Relaxed structures: Zr2N

Films of Zr2N with (100) faces were cut to different thicknesses. Each has the bulk's composition, and bare surfaces. The in-plane lattice was held at the bulk's, and all atoms relaxed.

The (100) surface of Zr2N (P42/mnm), 5.4 Å film, relaxed in PBEsol (Quantum ESPRESSO):
6
Lattice="5.3705 0 0 0 3.2744 0 0 0 17.8729" pbc="T T F"
Zr 3.947 0 6.882
N 2.767 1.637 7.544
Zr 1.342 0 8.329
Zr 4.027 1.637 9.543
N 0.082 0 10.328
Zr 1.261 1.637 10.991

The (100) surface of Zr2N (P42/mnm), 8.1 Å film, relaxed in PBEsol (Quantum ESPRESSO):
9
Lattice="5.3705 0 0 0 3.2744 0 0 0 20.5576" pbc="T T F"
Zr 3.861 0 6.818
N 2.68 1.637 7.476
Zr 1.326 0 8.369
Zr 4.055 1.637 9.432
N 0 0 10.279
Zr 1.315 1.637 11.125
Zr 4.045 0 12.189
N 2.69 1.637 13.082
Zr 1.509 0 13.739

The (100) surface of Zr2N (P42/mnm), 10.7 Å film, relaxed in PBEsol (Quantum ESPRESSO):
12
Lattice="5.3705 0 0 0 3.2744 0 0 0 23.2424" pbc="T T F"
Zr 3.906 0 6.786
N 2.719 1.637 7.445
Zr 1.385 0 8.371
Zr 4.097 1.637 9.382
N 0.029 0 10.238
Zr 1.29 1.637 11.151
Zr 3.975 0 12.092
N 2.714 1.637 13.004
Zr 1.412 0 13.861
Zr 4.071 1.637 14.871
N 0.034 0 15.798
Zr 1.221 1.637 16.457

The (100) surface of Zr2N (P42/mnm), 13.4 Å film, relaxed in PBEsol (Quantum ESPRESSO):
15
Lattice="5.3705 0 0 0 3.2744 0 0 0 25.9271" pbc="T T F"
Zr 3.871 0 6.762
N 2.687 1.637 7.427
Zr 1.387 0 8.397
Zr 4.084 1.637 9.339
N 5.367 0 10.223
Zr 1.221 1.637 11.183
Zr 3.915 0 12.017
N 2.685 1.637 12.964
Zr 1.455 0 13.911
Zr 4.15 1.637 14.745
N 0.004 0 15.704
Zr 1.286 1.637 16.588
Zr 3.984 0 17.53
N 2.683 1.637 18.5
Zr 1.5 0 19.165
